Computed properties of CaFePdSi2 (I-4m2)

This crystal was derived from CaRuPtSi2 (I-4m2) by replacing Ru by Fe, then replacing Pt by Pd.

Method
We optimised the atoms and lattice with plane-wave PBEsol in VASP, keeping the symmetry. For comparison we relaxed it with the machine-learned potential PET-OMat-S and r2SCAN (GPAW).

Computing times, on virtual CPUs of a shared Intel Xeon server
Method | k-points | One run
PBEsol (VASP) | 11×11×11 | not given
OFR2 (VASP) | 11×11×11 | not given
r2SCAN (GPAW) | 11×11×11 | 2.2 min on 8 CPUs
PET-OMat-S | n/a | under 1 s on 1 CPU
PBEsol+DMFT (w2dynamics) | 12×12×12 | not given
One run is the wall time to compute the 5-atom cell from scratch, at fixed geometry with those k-points, plus any analysis of its bands, orbitals and charges, which differs between methods. DMFT's k-points and times are for primitive cells, which can have fewer atoms, and one run covers its bands and all the iterations of its loop.

The properties listed below are for a state with no moment on Fe. The density of states is a broadened average over interpolated bands, and can be 20% or more from the value at the Fermi level itself.

Structure
The crystal is tetragonal (I-4m2). Its primitive cell in POSCAR format:
CaFePdSi2
1.0
-3.9842 0 0
0 3.9842 0
1.9921 -1.9921 -4.9801
Si Ca Fe Pd
2 1 1 1
Direct
0.6252 0.6252 0.2505
0.3748 0.3748 0.7495
0 0 0
0.25 0.75 0.5
0.75 0.25 0.5

Properties
Property | PBEsol | PET-OMat-S | r2SCAN
Formation energy (eV/atom) | −0.665 | −0.599 | −0.513
Volume per atom (Å³) | 15.81 | 16.38 | 16.20
Bulk modulus (GPa) | n/a | 105 | n/a
Density of states at E_F (states/eV per atom) | 0.47 | n/a | 0.38

It has no band gap in PBEsol, and the states at the Fermi level are mainly Fe d. Dynamical mean-field theory (PBEsol+DMFT in w2dynamics; U = 6.6 eV and J = 0.82 eV on Fe d; U = 5.1 eV and J = 0.7 eV on Pd d) describes the paramagnet at 600 K. Such results depend on U and J. The paramagnet is a Fermi liquid. It has a mass enhancement of 1.4 and no large unscreened d moment.

Stability
At 0 K, PET-OMat-S finds no imaginary vibration in a supercell of 40 atoms.